Relaxed structures: Sn2GeSi9

One point defect at a time was put into Sn2GeSi9: Ge-on-Si antisite (site 6 of 9); Sn vacancy (next to 4 Si); Sn interstitial. The perfect cell has 24 atoms. Its lattice was held, and the atoms relaxed.

Sn2GeSi9 (P1), relaxed in r2SCAN:
24
Lattice="0 7.9676 0 2.3202 3.9838 -6.5256 -8.0605 -1.9919 -6.5043" pbc="T T T"
Si -4.603 3.984 -11.44
Si -4.603 7.967 -11.44
Si -4.581 3.983 -9.003
Si -4.581 7.967 -9.003
Si -1.195 5.976 -8.92
Si -1.195 9.96 -8.92
Si -2.332 3.984 -8.293
Si -2.332 7.968 -8.293
Si -5.588 1.991 -8.073
Si -5.588 5.975 -8.073
Si -5.783 1.992 -5.673
Sn -2.286 3.984 -5.739
Si -5.783 5.976 -5.673
Si 1.214 5.976 -5.726
Sn -2.286 7.968 -5.739
Si 1.214 9.96 -5.726
Si 0.166 3.983 -4.969
Si 0.166 7.967 -4.969
Ge -3.57 1.992 -4.765
Ge -3.57 5.976 -4.765
Sn 0.027 3.984 -2.412
Sn 0.027 7.968 -2.412
Si -1.301 1.992 -1.546
Si -1.301 5.976 -1.546

Sn2GeSi9 (P1), relaxed in PBEsol:
24
Lattice="0 7.9521 0 2.3106 3.9761 -6.5068 -8.0403 -1.988 -6.4902" pbc="T T T"
Si -4.594 3.976 -11.415
Si -4.594 7.952 -11.415
Si -4.577 3.975 -8.987
Si -4.577 7.951 -8.987
Si -1.197 5.965 -8.891
Si -1.197 9.941 -8.891
Si -2.332 3.976 -8.276
Si -2.332 7.952 -8.276
Si -5.571 1.987 -8.053
Si -5.571 5.963 -8.053
Si -5.77 1.988 -5.66
Sn -2.28 3.977 -5.728
Si -5.77 5.964 -5.66
Si 1.209 5.964 -5.708
Sn -2.28 7.953 -5.728
Si 1.209 9.94 -5.708
Si 0.165 3.976 -4.954
Si 0.165 7.952 -4.954
Ge -3.561 1.989 -4.751
Ge -3.561 5.965 -4.751
Sn 0.027 3.977 -2.401
Sn 0.027 7.953 -2.401
Si -1.3 1.989 -1.539
Si -1.3 5.965 -1.539

A neutral Ge-on-Si antisite (site 6 of 9) in Sn2GeSi9 (P1), 24-atom cell, relaxed in r2SCAN:
24
Lattice="0 7.9676 0 2.3202 3.9838 -6.5256 -8.0605 -1.9919 -6.5043" pbc="T T T"
Si -4.608 3.984 -11.443
Si -4.603 7.967 -11.44
Si -4.615 3.984 -9.01
Si -4.581 7.966 -9.003
Si -1.183 5.998 -8.928
Si -1.18 9.938 -8.928
Ge -2.333 3.984 -8.292
Si -2.331 7.968 -8.295
Si -5.588 1.988 -8.069
Si -5.598 5.978 -8.073
Si -5.782 1.992 -5.67
Sn -2.279 3.984 -5.712
Si -5.785 5.976 -5.672
Si 1.212 5.977 -5.73
Sn -2.285 7.968 -5.741
Si 1.215 9.958 -5.727
Si 0.174 3.983 -4.965
Si 0.165 7.967 -4.97
Ge -3.569 1.991 -4.765
Ge -3.57 5.977 -4.766
Sn 0.036 3.981 -2.409
Sn 0.02 7.972 -2.413
Si -1.301 1.998 -1.548
Si -1.293 5.971 -1.547

A neutral Ge-on-Si antisite (site 6 of 9) in Sn2GeSi9 (P1), 24-atom cell, relaxed in PBEsol:
24
Lattice="0 7.9521 0 2.3106 3.9761 -6.5068 -8.0403 -1.988 -6.4902" pbc="T T T"
Si -4.599 3.976 -11.418
Si -4.595 7.951 -11.413
Si -4.613 3.976 -8.994
Si -4.577 7.95 -8.987
Si -1.184 5.987 -8.9
Si -1.181 9.918 -8.899
Ge -2.334 3.976 -8.275
Si -2.332 7.952 -8.279
Si -5.583 5.967 -8.053
Si -5.571 1.983 -8.049
Si -5.769 1.989 -5.657
Sn -2.271 3.977 -5.699
Si -5.772 5.964 -5.659
Si 1.207 5.966 -5.712
Sn -2.279 7.952 -5.731
Si 1.21 9.938 -5.71
Si 0.164 7.952 -4.955
Si 0.175 3.975 -4.95
Ge -3.559 1.987 -4.752
Ge -3.561 5.965 -4.753
Sn 0.037 3.973 -2.399
Sn 0.019 7.957 -2.402
Si -1.301 1.995 -1.541
Si -1.292 5.959 -1.541

A neutral Sn vacancy (next to 4 Si) in Sn2GeSi9 (P1), 24-atom cell, relaxed in r2SCAN:
23
Lattice="0 7.9676 0 2.3202 3.9838 -6.5256 -8.0605 -1.9919 -6.5043" pbc="T T T"
Si -4.563 4.016 -11.493
Si -4.584 7.944 -11.502
Si -4.582 3.997 -9.05
Si -4.628 7.971 -9.075
Si -1.229 5.986 -8.924
Si -1.179 9.944 -8.864
Si -5.731 2.012 -8.332
Si -2.39 7.978 -8.285
Si -2.319 3.976 -8.194
Si -5.608 5.98 -8.114
Si -5.824 2.003 -5.87
Si -5.769 5.974 -5.71
Si 1.215 5.986 -5.698
Sn -2.266 7.959 -5.731
Si 1.218 9.945 -5.704
Sn -2.144 3.991 -5.598
Si 0.175 7.969 -4.904
Ge -3.615 2 -4.809
Si 0.336 3.982 -4.72
Ge -3.579 5.97 -4.717
Sn -0.046 7.956 -2.346
Si -1.314 2.163 -1.534
Si -1.265 5.762 -1.532

A neutral Sn vacancy (next to 4 Si) in Sn2GeSi9 (P1), 24-atom cell, relaxed in PBEsol:
23
Lattice="0 7.9521 0 2.3106 3.9761 -6.5068 -8.0403 -1.988 -6.4902" pbc="T T T"
Si -4.545 4.021 -11.494
Si -4.58 7.912 -11.51
Si -4.559 3.981 -9.056
Si -4.641 7.942 -9.093
Si -1.219 5.987 -8.901
Si -1.166 9.911 -8.809
Si -5.826 2.005 -8.472
Si -2.414 7.959 -8.28
Si -2.286 3.969 -8.154
Si -5.612 5.955 -8.125
Si -5.838 2 -5.965
Si -5.756 5.957 -5.726
Si 1.194 5.972 -5.669
Sn -2.231 7.944 -5.715
Si 1.186 9.941 -5.662
Sn -2.043 3.988 -5.533
Ge -3.643 2.015 -4.832
Si 0.19 7.955 -4.821
Ge -3.583 5.95 -4.69
Si 0.426 3.988 -4.507
Sn -0.119 7.933 -2.26
Si -1.274 2.327 -1.536
Si -1.248 5.599 -1.514

A neutral Sn interstitial in Sn2GeSi9 (P1), 24-atom cell, relaxed in r2SCAN:
25
Lattice="0 7.9676 0 2.3202 3.9838 -6.5256 -8.0605 -1.9919 -6.5043" pbc="T T T"
Si -4.755 4.047 -11.381
Si -4.627 8.059 -11.363
Si -4.62 4.073 -8.938
Si -4.626 8.062 -8.93
Si -1.23 5.983 -8.763
Si -1.243 10.143 -8.709
Si -2.326 8.064 -8.408
Si -5.665 2.087 -8.057
Si -2.459 4.088 -7.972
Si -5.636 6.063 -8.033
Ge -1.663 9.43 -6.225
Sn -1.812 6.664 -6.094
Si -6.012 2.037 -5.7
Si 1.113 6.073 -5.663
Si 1.22 10.153 -5.699
Si -5.941 6.075 -5.647
Sn -2.722 3.965 -5.3
Si -0.038 4.099 -4.997
Si 0.19 8.158 -4.962
Sn -3.812 1.22 -4.672
Ge -3.918 6.486 -4.506
Sn -0.022 4.082 -2.442
Sn -0.014 8.099 -2.407
Si -1.32 2.106 -1.483
Si -1.294 6.093 -1.526

A neutral Sn interstitial in Sn2GeSi9 (P1), 24-atom cell, relaxed in PBEsol:
25
Lattice="0 7.9521 0 2.3106 3.9761 -6.5068 -8.0403 -1.988 -6.4902" pbc="T T T"
Si -4.742 4.036 -11.364
Si -4.619 8.042 -11.329
Si -4.585 4.063 -8.933
Si -4.601 8.047 -8.909
Si -1.223 5.967 -8.766
Si -1.228 10.145 -8.658
Si -2.3 8.053 -8.405
Si -5.636 2.089 -8.057
Si -5.596 6.045 -8.021
Si -2.453 4.096 -7.909
Ge -1.621 9.471 -6.192
Sn -1.81 6.663 -6.089
Si -6.014 2.041 -5.709
Si -5.934 6.058 -5.651
Si 1.208 10.126 -5.679
Si 1.095 6.04 -5.637
Sn -2.812 3.971 -5.224
Si -0.1 4.072 -5.021
Si 0.192 8.125 -4.926
Sn -3.817 1.188 -4.689
Ge -3.925 6.469 -4.473
Sn -0.01 4.062 -2.464
Sn -0.002 8.085 -2.377
Si -1.317 2.109 -1.473
Si -1.271 6.064 -1.52
